Orthorhombic Al2TeSe from first principles

This crystal was built from In2TeSe (Ima2; itself made from InTe by substitution) by replacing In by Al.

We optimised the atoms and lattice with plane-wave PBEsol in VASP, keeping the symmetry. For comparison we relaxed it with the machine-learned potential PET-MAD-S 1.6.

Computing times, on virtual CPUs of a shared AMD EPYC server
Method | k-points | One run
PBEsol (VASP) | 7×7×7 | 2.6 min on 1 CPU
r2SCAN (VASP) | 7×7×7 | 7.1 min on 1 CPU
TM (VASP) | 7×7×7 | 59 min on 1 CPU
PET-MAD-S 1.6 | n/a | under 1 s on 1 CPU
One run is the wall time to compute the 8-atom cell from scratch, at fixed geometry with those k-points, plus any analysis of its bands, orbitals and charges, which differs between methods.

A machine-learned potential finds that this structure, once disturbed, distorts and gains at least 68 meV per atom. The density of states is a broadened average over interpolated bands, and can be 20% or more from the value at the Fermi level itself.

Method | Formation energy (eV/atom) | Volume per atom (Å³) | Density of states within 0.4 eV of E_F (states/eV per atom)
PBEsol | −0.288 | 24.23 | 0.09
PET-MAD-S 1.6 | −0.342 | 26.86 | n/a

It has no band gap in PBEsol, and the states at the Fermi level are mainly Te p, Al s, Al p and Se p.

At 0 K, PET-MAD-S 1.6 finds it unstable, with imaginary vibration at the zone centre (down to 101i cm⁻¹).

The crystal is orthorhombic (Ima2). Its primitive cell in fractional coordinates:
a, b, c = 6.385, 6.385, 6.385 Å; α, β, γ = 121.32°, 103.79°, 103.99°
Se 0.0903 0.1724 0.4179
Se 0.7546 0.6724 0.5821
Al 0.251 0.251 0
Al 0.251 0.751 0.5
Al 0.7612 0.2612 0.5
Al 0.7612 0.7612 0
Te 0.7517 0.3153 0.9364
Te 0.3789 0.8153 0.0636